Relaxed structures: BP

Hydrostatic pressure was applied to BP. The atoms and the lattice relaxed at each pressure.

BP (P63mc), relaxed in r2SCAN+rVV10 (VASP):
{"group": "P6_3mc", "cell": {"a": 3.184, "c": 5.285}, "sites": [["B", "2b", "1/3", "2/3", 0.0005], ["P", "2b", "1/3", "2/3", 0.3745]]}

BP (P63mc), relaxed in vdW-DF-cx (SIESTA):
{"group": "P6_3mc", "cell": {"a": 3.214, "c": 5.331}, "sites": [["B", "2b", "1/3", "2/3", 0.0006], ["P", "2b", "1/3", "2/3", 0.3744]]}

BP (P63mc), at 1.5 GPa, relaxed in PBEsol (ABINIT):
{"group": "P6_3mc", "cell": {"a": 3.174, "c": 5.265}, "sites": [["B", "2b", "1/3", "2/3", 0.0005], ["P", "2b", "1/3", "2/3", 0.3745]]}

BP (P63mc), at 1.5 GPa, relaxed in LDA (GPAW):
{"group": "P6_3mc", "cell": {"a": 3.151, "c": 5.23}, "sites": [["B", "2b", "1/3", "2/3", 0.0005], ["P", "2b", "1/3", "2/3", 0.3745]]}

BP (P63mc), at 1.5 GPa, relaxed in r2SCAN+rVV10 (VASP):
{"group": "P6_3mc", "cell": {"a": 3.175, "c": 5.27}, "sites": [["B", "2b", "1/3", "2/3", 0.0005], ["P", "2b", "1/3", "2/3", 0.3745]]}

BP (P63mc), at 1.5 GPa, relaxed in vdW-DF-cx (SIESTA):
{"group": "P6_3mc", "cell": {"a": 3.204, "c": 5.315}, "sites": [["B", "2b", "1/3", "2/3", 0.0006], ["P", "2b", "1/3", "2/3", 0.3744]]}

BP (P63mc), at 3 GPa, relaxed in PBEsol (ABINIT):
{"group": "P6_3mc", "cell": {"a": 3.164, "c": 5.251}, "sites": [["B", "2b", "1/3", "2/3", 0.0005], ["P", "2b", "1/3", "2/3", 0.3745]]}

BP (P63mc), at 3 GPa, relaxed in LDA (GPAW):
{"group": "P6_3mc", "cell": {"a": 3.143, "c": 5.217}, "sites": [["B", "2b", "1/3", "2/3", 0.0005], ["P", "2b", "1/3", "2/3", 0.3745]]}

BP (P63mc), at 3 GPa, relaxed in r2SCAN+rVV10 (VASP):
{"group": "P6_3mc", "cell": {"a": 3.166, "c": 5.256}, "sites": [["B", "2b", "1/3", "2/3", 0.0005], ["P", "2b", "1/3", "2/3", 0.3745]]}

BP (P63mc), at 3 GPa, relaxed in vdW-DF-cx (SIESTA):
{"group": "P6_3mc", "cell": {"a": 3.195, "c": 5.301}, "sites": [["B", "2b", "1/3", "2/3", 0.0006], ["P", "2b", "1/3", "2/3", 0.3744]]}

BP (P63mc), at 6 GPa, relaxed in PBEsol (ABINIT):
{"group": "P6_3mc", "cell": {"a": 3.147, "c": 5.223}, "sites": [["B", "2b", "1/3", "2/3", 0.0006], ["P", "2b", "1/3", "2/3", 0.3744]]}

BP (P63mc), at 6 GPa, relaxed in LDA (GPAW):
{"group": "P6_3mc", "cell": {"a": 3.126, "c": 5.19}, "sites": [["B", "2b", "1/3", "2/3", 0.0006], ["P", "2b", "1/3", "2/3", 0.3744]]}

BP (P63mc), at 6 GPa, relaxed in r2SCAN+rVV10 (VASP):
{"group": "P6_3mc", "cell": {"a": 3.149, "c": 5.229}, "sites": [["B", "2b", "1/3", "2/3", 0.0006], ["P", "2b", "1/3", "2/3", 0.3744]]}

BP (P63mc), at 6 GPa, relaxed in vdW-DF-cx (SIESTA):
{"group": "P6_3mc", "cell": {"a": 3.177, "c": 5.272}, "sites": [["B", "2b", "1/3", "2/3", 0.0007], ["P", "2b", "1/3", "2/3", 0.3743]]}
